Computed properties of NiAuZn10 (Imm2)

NiAuZn10 was modelled from PdZn5 (P-62m) by replacing 50% of the Pd by Ni in an ordered pattern, then replacing Pd by Au.

Method
Structure relaxed by r2SCAN in a DFT program. Relaxed separately: the machine-learned potential PET-OMat-S.

Computing times, on virtual CPUs of a shared Intel Xeon server
Method | k-points | One run
r2SCAN | 7×7×7 | 3.7 min on 2 CPUs
r2SCAN (second run) | 7×7×7 | 5 min on 1 CPU
HSE06 | 7×7×7 | 4.7 min on 12 CPUs
PET-OMat-S | n/a | under 1 s on 1 CPU
One run is the wall time to compute the 12-atom cell from scratch, at fixed geometry with those k-points, plus any analysis of its bands, orbitals and charges, which differs between methods.

The properties listed below are for a state with no moment on Ni. The density of states is a broadened average over interpolated bands, and can be 20% or more from the value at the Fermi level itself.

Structure
{"space_group": "Imm2 (No. 44)", "abc_angstrom": [8.216, 8.575, 4.702], "angles": [90, 90, 90], "sites": [["Zn", "4c", 0.1595, 0, 0.4965], ["Zn", "4c", 0.3235, 0, 0.0044], ["Zn", "8e", 0.3354, 0.2579, 0.3341], ["Zn", "4d", 0, 0.2433, 0.3303], ["Ni", "2a", 0, 0, 0.998], ["Au", "2b", 0, 0.5, 0.003]]}

Stability
At 0 K, PET-OMat-S finds no imaginary vibration in a supercell of 24 atoms.

Properties
Formation energy (eV/atom): r2SCAN gives −0.112, PET-OMat-S gives −0.112
Volume per atom (Å³): r2SCAN gives 13.80, PET-OMat-S gives 14.40
Bulk modulus (GPa): PET-OMat-S gives 93
Density of states within 0.4 eV of E_F (states/eV per atom): r2SCAN gives 0.23

It has no band gap in r2SCAN. It has none in HSE06 either.